Relaxed structures: TiNbAlC

The crystal structure of TiNbAlC was changed from P-6m2 to P-3m1 or P63mc. The composition was held, and the atoms and the lattice relaxed within each structure's symmetry.

TiNbAlC (P-6m2), relaxed in SCAN+rVV10 (VASP):
{"group": "P-6m2", "cell": {"a": 3.062, "c": 13.822}, "sites": [["Al", "1a", 0, 0, 0], ["Al", "1d", "1/3", "2/3", 0.5], ["C", "2i", "2/3", "1/3", 0.2554], ["Nb", "2h", "1/3", "2/3", 0.1622], ["Ti", "2g", 0, 0, 0.337]]}

TiNbAlC (P63mc), relaxed in SCAN+rVV10 (VASP):
{"group": "P6_3mc", "cell": {"a": 3.062, "c": 13.828}, "sites": [["Al", "2b", "1/3", "2/3", 0.6625], ["C", "2a", 0, 0, 0.418], ["Nb", "2b", "1/3", "2/3", 0.3253], ["Ti", "2b", "1/3", "2/3", 0]]}
